Tetragonal NbRhCo2 from first principles

The starting structure is that of NbCo3 (Pm-3m), with 1/3 of the Co replaced by Rh in one ordered arrangement.

The geometry is from PBEsol (VASP, 450 eV cutoff) under symmetry constraints. Values from the machine-learned potential PET-OMat-S follow a separate relaxation.

Computing times, on virtual CPUs of a shared server
Method | k-points | One run
PBEsol (VASP) | 9×9×9 | 43 s on 1 CPU
r2SCAN (VASP) | 9×9×9 | 4.8 min on 1 CPU
PET-OMat-S | n/a | under 1 s on 1 CPU
One run is the wall time to compute the 4-atom cell from scratch, at fixed geometry with those k-points, plus any analysis of its bands, orbitals and charges, which differs between methods.

The properties listed below are for a state with no moment on Co. The plasma energy is the unscreened one, from the bands' slopes on the Fermi surface, which was sampled on a fine grid of its own, and not on the k-mesh. It is not the plasmon's energy, which is shifted by transitions between bands. Among metals that have been measured, Drude fits to optical data mostly come within 10% of such values for simple and noble metals. They are up to about 40% lower for transition metals and their compounds, and lower still for strongly correlated ones. The mean over directions is a root mean square. The product ρλ of resistivity and mean free path follows from the Fermi surface alone, which was sampled on a fine grid of its own, and not on the k-mesh. It assumes one mean free path λ for all electrons, and gives neither ρ nor λ by itself. The smaller it is, the less resistivity a thin film's or wire's surfaces add. As a guide to real films it is rough: among metals that have been measured, fits to resistivity against thickness match it for some, and are larger for most, at times tenfold. The mean over directions is a harmonic one.

Method | Formation energy (eV/atom) | Volume per atom (Å³) | Drude plasma energy (mean over directions), in eV | Resistivity times mean free path, ρλ (mean over directions), in 10⁻¹⁶ Ω m²
PBEsol | −0.306 | 12.47 | 4.85 | 9.0
PET-OMat-S | −0.257 | 13.07 | n/a | n/a

It has no band gap in PBEsol, and the states at the Fermi level are mainly Co d.

At 0 K, PBEsol finds no imaginary vibration at the zone centre.

data_NbRhCo2
_symmetry_space_group_name_H-M 'P4/mmm'
_symmetry_Int_Tables_number 123
_cell_length_a 3.699
_cell_length_b 3.699
_cell_length_c 3.644
_cell_angle_alpha 90
_cell_angle_beta 90
_cell_angle_gamma 90
loop_
_atom_site_label
_atom_site_fract_x
_atom_site_fract_y
_atom_site_fract_z
Co1 0 0.5 0.5
Nb1 0 0 0
Rh1 0.5 0.5 0